Relaxed structures: BiSbO3

In BiSbO3, a fraction x of the Bi atoms was replaced by In. Every composition used one cell of 20 atoms with 4 of these sites, and the atoms and the lattice relaxed.

InBi3Sb4O12 (P1), relaxed in PBEsol (doubtful: two programs disagree under PBEsol):
20
Lattice="-0.1067 -4.9431 0.1581 -0.1343 0.3626 -12.0939 5.6123 0.109 0.0611" pbc="T T T"
O 4.537 -3.831 -11.275
O 1.731 -2.787 -11.3
Sb 3.517 -2.334 -10.458
Bi 0.863 -4.524 -10.416
O 2.603 -3.483 -8.989
O 5.413 -3.471 -8.683
Sb 0.805 -2.333 -7.433
Bi 3.693 -4.387 -7.315
O 4.565 -2.589 -6.458
O 1.734 -3.775 -6.442
O 0.811 -1.245 -5.466
O 3.701 0.125 -5.136
In 4.53 -1.736 -4.521
Sb 1.823 0.13 -4.494
O 2.691 -1.418 -3.354
O 5.393 -1.814 -2.657
Bi 1.795 -2.454 -1.616
Sb 4.642 -0.311 -1.428
O 0.895 -0.693 -0.779
O 3.583 -1.674 -0.467

InBiSb2O6 (Pc), relaxed in PBEsol (doubtful: two programs disagree under PBEsol):
{"group": "Pc", "cell": {"a": 5.527, "b": 5.71, "c": 11.935, "beta": 107.14}, "sites": [["Bi", "2a", 0.6746, 0.3201, 0.1372], ["In", "2a", 0.9971, 0.1959, 0.8869], ["O", "2a", 0.0045, 0.4912, 0.275], ["O", "2a", 0.1858, 0.125, 0.4577], ["O", "2a", 0.3291, 0.379, 0.9701], ["O", "2a", 0.7543, 0.3837, 0.5297], ["O", "2a", 0.8257, 0.0472, 0.7249], ["O", "2a", 0.8572, 0.1247, 0.0288], ["Sb", "2a", 0.0282, 0.1729, 0.6152], ["Sb", "2a", 0.3434, 0.343, 0.3745]]}

In3BiSb4O12 (P1), relaxed in PBEsol (doubtful: two programs disagree under PBEsol):
20
Lattice="-0.0066 -5.6199 -0.2535 -0.1587 -0.5889 -11.185 5.7439 0.01 0.0706" pbc="T T T"
O 1.993 -4.4 -11.082
O 4.889 -5.046 -11.006
Sb 3.683 -3.829 -10.025
Bi 0.876 -5.888 -9.907
O 2.891 -5.323 -8.837
O 5.608 -4.743 -8.128
In 3.846 -5.181 -6.993
Sb 0.808 -3.318 -6.964
O 2.049 -4.513 -6.038
O 5.002 -3.897 -5.735
O 0.615 -1.701 -5.394
O 3.47 -1.11 -5.429
In 4.621 -2.465 -4.27
Sb 1.865 -0.662 -4.307
O 2.721 -2.342 -3.297
O 5.668 -2.071 -2.496
In 1.788 -2.415 -1.432
Sb 4.848 -0.487 -1.384
O 3.572 -1.658 -0.474
O 0.715 -0.931 -0.412

InSbO3 (Pna21), relaxed in r2SCAN (doubtful: two programs disagree under PBEsol):
{"group": "Pna2_1", "cell": {"a": 5.762, "b": 10.893, "c": 5.655}, "sites": [["In", "4a", 0.0704, 0.3795, 0.1053], ["O", "4a", 0.1224, 0.9739, 0.7287], ["O", "4a", 0.1295, 0.5093, 0.8431], ["O", "4a", 0.246, 0.2122, 0.1437], ["Sb", "4a", 0.097, 0.1135, 0.4293]]}

InSbO3 (Pna21), relaxed in PBEsol (doubtful: two programs disagree under PBEsol):
{"group": "Pna2_1", "cell": {"a": 5.754, "b": 10.777, "c": 5.824}, "sites": [["In", "4a", 0.0713, 0.8824, 0.3898], ["O", "4a", 0.1223, 0.479, 0.7751], ["O", "4a", 0.1293, 0.0076, 0.6552], ["O", "4a", 0.2498, 0.7133, 0.3515], ["Sb", "4a", 0.0931, 0.6138, 0.0783]]}
